Magnetic moments of Nb3Fe8Al (P3m1)

The starting structure is Materials Project mp-1220667.

VASP relaxed the atoms and the lattice in PBE, with PBE PAW potentials (Al, Fe_pv, Nb_pv), a 520 eV cutoff, Gaussian smearing of 0.1 eV and 7×7×2 k-points along the computed cell's own vectors. The spins are collinear and spin–orbit coupling is left out, so no moment has an orbital part. An atom's moment is the part within a sphere round it, so the atoms' moments needn't add up to the cell's. In a test, such moments on V to Ni lay typically 0.2 to 0.4 μB from measured ordered moments. In a test, a search of spin orders like the one below ended with antiparallel spins for three in four known antiferromagnets, and with parallel ones for seven in eight ferromagnets.

Computing times, on virtual CPUs of a shared Intel Xeon server
Method | k-points | Work | Runs | Total CPU time
PBE (VASP) | 7×7×2 | 1 cell of 24 atoms, relaxed | 8 | 54 h
A total includes any relaxation, mostly from another method's geometry, and further runs for band edges, spin states, other properties or references, whose cells and meshes can differ.

The PBE formation energy is against the pure elements, each relaxed by the same method, and has no fitted corrections. In a test on known compounds, such values lay typically 0.05 eV per atom from measured enthalpies, and over 0.18 in one case of ten. It doesn't show whether the crystal is stable against other compounds.

Net spin moment of the 24-atom cell: PBE gives 0.00 μB
Formation energy: PBE gives −0.188 eV/atom
Volume: PBE gives 12.93 Å³ per atom

In PBE the state given has antiparallel spins that cancel, and no gap or one of under 0.1 eV. Its spins started with sizes of 3 μB on Fe. The cell was doubled to hold this order. The crystal was first relaxed from a start with parallel spins, and two other patterns of signs were then tried at that geometry. The lower lay 5 meV per atom of Fe below the first state, so it was relaxed in its turn and is the one given. The first had antiparallel spins that don't cancel, with a net moment of 19.08 μB for this cell. So small a difference leaves the true order open. The relaxation kept the symmetry of the atoms and their starting spins. Any distortions of under 0.02 Å were then averaged out.

The crystal is trigonal (P3m1). Its 24-atom cell in JSON:
{"lattice_angstrom": [[4.7786, 0.0, 0.0], [-2.3893, 4.1384, 0.0], [0.0, 0.0, 15.6919]], "species": ["Al", "Al", "Fe", "Fe", "Fe", "Fe", "Fe", "Fe", "Fe", "Fe", "Fe", "Fe", "Fe", "Fe", "Fe", "Fe", "Fe", "Fe", "Nb", "Nb", "Nb", "Nb", "Nb", "Nb"], "fractional": [[0.0, 0.0, 0.2801], [0.0, 0.0, 0.7801], [0.6667, 0.3333, 0.2502], [0.6667, 0.3333, 0.0036], [0.4976, 0.9952, 0.374], [0.4976, 0.5024, 0.374], [0.0048, 0.5024, 0.374], [0.8362, 0.6725, 0.1258], [0.8362, 0.1638, 0.1258], [0.3275, 0.1638, 0.1258], [0.6667, 0.3333, 0.7502], [0.6667, 0.3333, 0.5036], [0.4976, 0.9952, 0.874], [0.4976, 0.5024, 0.874], [0.0048, 0.5024, 0.874], [0.8362, 0.6725, 0.6258], [0.8362, 0.1638, 0.6258], [0.3275, 0.1638, 0.6258], [0.3333, 0.6667, 0.2206], [0.3333, 0.6667, 0.0315], [0.0, 0.0, 0.4646], [0.3333, 0.6667, 0.7206], [0.3333, 0.6667, 0.5315], [0.0, 0.0, 0.9646]]}

Spin moments in μB, in the same order of atoms:
PBE: −0.02 0.02 1.49 −1.45 1.69 1.69 1.69 1.47 1.47 1.47 −1.49 1.45 −1.69 −1.69 −1.69 −1.47 −1.47 −1.47 −0.43 −0.10 −0.24 0.43 0.10 0.24